Relaxed structures: AgF

A uniaxial stress strained AgF along [001]. Positive strain is tensile. The atoms and the rest of the lattice relaxed, so that the only stress is the imposed one.

AgF (Fm-3m), -2.4% uniaxial strain along [001], relaxed in LDA (VASP):
{"group": "I4/mmm", "cell": {"a": 3.423, "c": 4.673}, "sites": [["Ag", "2a", 0, 0, 0], ["F", "2b", 0, 0, 0.5]]}

AgF (Fm-3m), -1.2% uniaxial strain along [001], relaxed in LDA (VASP):
{"group": "I4/mmm", "cell": {"a": 3.404, "c": 4.731}, "sites": [["Ag", "2a", 0, 0, 0], ["F", "2b", 0, 0, 0.5]]}

AgF (Fm-3m), +1.2% uniaxial strain along [001], relaxed in LDA (VASP):
{"group": "I4/mmm", "cell": {"a": 3.368, "c": 4.845}, "sites": [["Ag", "2a", 0, 0, 0], ["F", "2b", 0, 0, 0.5]]}

AgF (Fm-3m), +2.4% uniaxial strain along [001], relaxed in LDA (VASP):
{"group": "I4/mmm", "cell": {"a": 3.352, "c": 4.903}, "sites": [["Ag", "2a", 0, 0, 0], ["F", "2b", 0, 0, 0.5]]}

AgF (Fm-3m), +2.4% uniaxial strain along [001], other dimensions held, relaxed in LDA (VASP):
{"group": "I4/mmm", "cell": {"a": 3.386, "c": 4.903}, "sites": [["Ag", "2a", 0, 0, 0], ["F", "2b", 0, 0, 0.5]]}
